Crystal record: VMo2P3 (R32)

This crystal was derived from MoP (P-6m2) by replacing 33.3% of the Mo by V in an ordered pattern.

VASP relaxed the cell in r2SCAN, with PBE PAW potentials (P, V_sv, Mo_sv), a 500 eV cutoff, Gaussian smearing of 0.1 eV. A copy was also relaxed with PBEsol (VASP) and the machine-learned potential PET-OMAD-S.

Computing times, on virtual CPUs of a shared AMD EPYC server
Method | k-points | One run
r2SCAN (VASP) | 9×9×9 | not given
PBEsol (VASP) | 9×9×9 | not given
LAK (VASP) | 9×9×9 | not given
rMS-RPBEl (VASP) | 9×9×9 | not given
PET-OMAD-S | n/a | under 1 s on 1 CPU
PBEsol+DMFT (w2dynamics) | 12×12×12 | 21 min on 8 CPUs
One run is the wall time to compute the 6-atom cell from scratch, at fixed geometry with those k-points, plus any analysis of its bands, orbitals and charges, which differs between methods. DMFT's k-points and times are for primitive cells, which can have fewer atoms, and one run covers its bands and all the iterations of its loop.

The formation energy's elemental references include orthorhombic P. The thermal expansion is from quasi-harmonic theory to first order, for the perfect crystal. Against 85 measured crystals, PBEsol's mean coefficient was typically 8% off in insulators and 12% in metals, mostly too low, and one time in ten a quarter off or more. The phonons were computed in supercells, with k-meshes of their own and a smearing of 0.3 eV. The heat capacity is that of harmonic phonons and any free electrons at the static lattice, with the work of expansion. Against 97 measured crystals, PBEsol's heat capacity was typically 1.5% off, and one time in ten 5% or more.

The crystal is trigonal, R32 (No. 155, hexagonal axes), with a = 5.549 Å, c = 9.498 Å. Its sites are P 9e (0, 0.3401, 1/2); V 3a (0, 0, 0); Mo 6c (0, 0, 0.334).

Method | Formation energy (eV/atom) | Volume per atom (Å³) | Mean linear thermal expansion coefficient at 300 K (10⁻⁶/K) | Heat capacity at constant pressure at 300 K (J/(K·mol of atoms))
r2SCAN | −0.759 | 14.07 | n/a | n/a
PBEsol | −0.813 | 13.77 | 5.51 | 21.4
PET-OMAD-S | n/a | 13.70 | n/a | n/a

It has no band gap in r2SCAN, and the states at the Fermi level are mainly Mo d and V d. Dynamical mean-field theory (PBEsol+DMFT in w2dynamics; U = 3.2 eV and J = 0.53 eV on Mo d; U = 4.9 eV and J = 0.64 eV on V d; a static U of 2 eV on P p) describes the paramagnet at 600 K. Such results depend on U and J, and some true Mott insulators stay metals. The paramagnet is a Fermi liquid. It has a mass enhancement of 1.2 and no large unscreened d moment.

At 0 K, PBEsol finds no imaginary vibration at the zone centre. Its r2SCAN energy of mixing from MoP and VP in the P-6m2 structure is −6 meV/atom.